Relaxed structures: BiNbSe4

Biaxial strain was applied to BiNbSe4 in the (100) plane. Positive strain is tensile. Indices refer to the conventional cell of the ordered crystal (P2/m). On the hexagonal axes of the simpler crystal in which Nb and Bi aren't told apart, (100) is of the type {0001}. The atoms and the rest of the lattice relaxed, so that the only stress is the imposed one.

BiNbSe4 (P2/m), +1.5% biaxial strain in the (100) plane, relaxed in PBE+D3(BJ) (VASP):
{"group": "P2/m", "cell": {"a": 5.698, "b": 3.778, "c": 7.057, "beta": 92.41}, "sites": [["Bi", "1f", 0, 0.5, 0.5], ["Nb", "1a", 0, 0, 0], ["Se", "2m", 0.2789, 0, 0.2974], ["Se", "2n", 0.266, 0.5, 0.86]]}

BiNbSe4 (P2/m), +3% biaxial strain in the (100) plane, relaxed in PBE+D3(BJ) (VASP):
{"group": "P2/m", "cell": {"a": 5.639, "b": 3.834, "c": 7.161, "beta": 92.45}, "sites": [["Bi", "1f", 0, 0.5, 0.5], ["Nb", "1a", 0, 0, 0], ["Se", "2m", 0.2768, 0, 0.2966], ["Se", "2n", 0.2644, 0.5, 0.8609]]}

BiNbSe4 (P2/m), +4.5% biaxial strain in the (100) plane, relaxed in PBE+D3(BJ) (VASP):
{"group": "P2/m", "cell": {"a": 5.579, "b": 3.89, "c": 7.265, "beta": 92.48}, "sites": [["Bi", "1f", 0, 0.5, 0.5], ["Nb", "1a", 0, 0, 0], ["Se", "2m", 0.2746, 0, 0.296], ["Se", "2n", 0.2627, 0.5, 0.8619]]}

BiNbSe4 (P2/m), +4.5% biaxial strain in the (100) plane, other dimensions held, relaxed in PBE+D3(BJ) (VASP):
{"group": "P2/m", "cell": {"a": 5.759, "b": 3.89, "c": 7.265, "beta": 92.49}, "sites": [["Bi", "1f", 0, 0.5, 0.5], ["Nb", "1a", 0, 0, 0], ["Se", "2m", 0.2672, 0, 0.296], ["Se", "2n", 0.2565, 0.5, 0.8622]]}
